Relaxed structures: SrVCoP2

In SrVCoP2, every Sr atom was replaced by Na or Ba. Each began in the structure of SrVCoP2, and the atoms and the lattice relaxed within its symmetry.

SrVCoP2 (I-4m2), spin-polarized, relaxed in r2SCAN (GPAW) (doubtful):
{"group": "I-4m2", "cell": {"a": 3.837, "c": 12.19}, "sites": [["Co", "2d", 0, 0.5, 0.75], ["P", "4e", 0, 0, 0.3553], ["Sr", "2a", 0, 0, 0], ["V", "2c", 0, 0.5, 0.25]]}

NaVCoP2 (I-4m2), spin-polarized, relaxed in r2SCAN (GPAW) (doubtful):
{"group": "I-4m2", "cell": {"a": 3.86, "c": 9.993}, "sites": [["Co", "2d", 0, 0.5, 0.75], ["Na", "2a", 0, 0, 0], ["P", "4e", 0, 0, 0.3752], ["V", "2c", 0, 0.5, 0.25]]}

BaVCoP2 (I-4m2), spin-polarized, relaxed in r2SCAN (GPAW) (doubtful):
{"group": "I-4m2", "cell": {"a": 3.873, "c": 12.961}, "sites": [["Ba", "2a", 0, 0, 0], ["Co", "2d", 0, 0.5, 0.75], ["P", "4e", 0, 0, 0.3481], ["V", "2c", 0, 0.5, 0.25]]}

BaVCoP2 (I-4m2), held on the lattice of SrVCoP2, spin-polarized, relaxed in PBEsol (VASP):
{"group": "I-4m2", "cell": {"a": 3.799, "c": 11.79}, "sites": [["Ba", "2a", 0, 0, 0], ["Co", "2d", 0, 0.5, 0.75], ["P", "4e", 0, 0, 0.3535], ["V", "2c", 0, 0.5, 0.25]]}

BaVCoP2 (I-4m2), held on the lattice of SrVCoP2, spin-polarized, relaxed in r2SCAN (GPAW) (doubtful):
{"group": "I-4m2", "cell": {"a": 3.837, "c": 12.195}, "sites": [["Ba", "2a", 0, 0, 0], ["Co", "2d", 0, 0.5, 0.75], ["P", "4e", 0, 0, 0.351], ["V", "2c", 0, 0.5, 0.25]]}
